Hexagonal Ag2InGaO4 from first principles

This crystal was built from Cu2InGaO4 (P-6m2; itself made from CuInO2 by substitution) by replacing Cu by Ag.

Method
PBE: plane-wave DFT (our DFT code), gave the structure
HSE03: hybrid DFT (our DFT code), at the PBE geometry
MACE-MPA-0: machine-learned potential, relaxed for itself
r2SCAN: meta-GGA DFT (VASP), at the PBE geometry

Computing times, on virtual CPUs of a shared Intel Xeon (Granite Rapids) server
Method | k-points | One run
PBE (our DFT code) | 9×9×1 | 97 s on 1 CPU
r2SCAN (VASP) | 9×9×1 | not given
HSE03 (our DFT code) | 5×5×1 | 2.3 min on 2 CPUs
MACE-MPA-0 | n/a | under 1 s on 1 CPU
One run is the wall time to compute the 16-atom cell from scratch, at fixed geometry with those k-points, plus any analysis of its bands, orbitals and charges, which differs between methods.

The HSE03 k-mesh misses a band edge, which was reached by a step of 0.40 eV along the PBE bands.

Structure
The crystal is hexagonal, P-6m2 (No. 187), with a = 3.182 Å, c = 25.342 Å. Its sites are O 2i (2/3, 1/3, 0.3258), 2h (1/3, 2/3, 0.0833), 2i (2/3, 1/3, 0.1594), 2h (1/3, 2/3, 0.4170); Ag 1c (1/3, 2/3, 0), 2i (2/3, 1/3, 0.2427), 1d (1/3, 2/3, 1/2); Ga 2g (0, 0, 0.1214); In 2g (0, 0, 0.3714). In has 6 O at 2.17 Å; Ga has 6 O at 2.07 Å.

Properties
Property | Method and value
Band gap (eV) | PBE gives 0.31, HSE03 gives 1.38, r2SCAN gives 0.71
Formation energy (eV/atom) | PBE gives −1.083, MACE-MPA-0 gives −1.240
Volume per atom (Å³) | PBE gives 13.89, MACE-MPA-0 gives 13.98
Bulk modulus (GPa) | PBE gives 119, MACE-MPA-0 gives 111
Harmonic-mean electron mass (m_e) | PBE gives 0.280
Shear modulus (GPa) | PBE gives 34, MACE-MPA-0 gives 37

In PBE the gap is indirect; the valence edge is mainly Ag d and O p.

Stability
At 0 K, PBE finds no imaginary vibration at the zone centre.